Triclinic Al3Sc6In2GaN12 from first principles

Al3Sc6In2GaN12 was derived from YSc2InN4 (P2/m; itself made from ScN by substitution) by replacing Y by Al, then replacing 33.3% of the In by Ga in an ordered pattern.

Structure relaxed by r2SCAN in the program VASP. Also run on that structure: the hybrid HSE06 (VASP). Relaxed separately: PBEsol (VASP).

Computing times, on virtual CPUs of a shared Intel Xeon server
Method | k-points | One run
r2SCAN (VASP) | 4×4×3 | 5.3 min on 6 CPUs
PBEsol (VASP) | 4×4×3 | 3.1 min on 4 CPUs
r2SCAN+rVV10 (VASP) | 4×4×3 | 6.3 min on 4 CPUs
HSE06 (VASP) | 2×2×2 | 11 min on 8 CPUs
One run is the wall time to compute the 24-atom cell from scratch, at fixed geometry with those k-points, plus any analysis of its bands, orbitals and charges, which differs between methods.

Method | Band gap (eV) | Formation energy (eV/atom) | Volume per atom (Å³) | Harmonic-mean hole mass (m_e)
r2SCAN | 1.76 | −1.375 | 10.74 | 0.71
HSE06 | 2.53 | n/a | n/a | n/a
PBEsol | 1.29 | −1.280 | 10.61 | 0.70

In r2SCAN the gap is nearly direct in this ordered cell; the valence edge is mainly N p; the conduction edge is mainly Sc d.

At 0 K, the machine-learned potential PET-OMat-S finds no imaginary vibration at the zone centre. Its r2SCAN energy of mixing from AlSc2InN4 and AlSc2GaN4 in the P2/m structure is +7 meV/atom.

Triclinic, P-1 (No. 2), with a = 6.199 Å, b = 6.284 Å, c = 6.954 Å, α = 76.8°, β = 78.1°, γ = 89.9°
N 2i (0.084, 0.592, 0.674), 2i (0.757, 0.251, 0.008), 2i (0.584, 0.075, 0.657), 2i (0.236, 0.254, 0.005), 2i (0.424, 0.405, 0.326), 2i (0.086, 0.069, 0.676)
Sc 1d (1/2, 0, 0), 2i (0.164, 0.670, 0.330), 2i (0.167, 0.166, 0.332), 1e (1/2, 1/2, 0)
Al 1c (0, 1/2, 0), 2i (0.671, 0.166, 0.329)
Ga 1a (0, 0, 0)
In 2i (0.333, 0.332, 0.667)

Sc has 6 N at 2.16 to 2.31 Å; Al has 6 N at 2.11 to 2.17 Å; In has 6 N at 2.24 to 2.26 Å.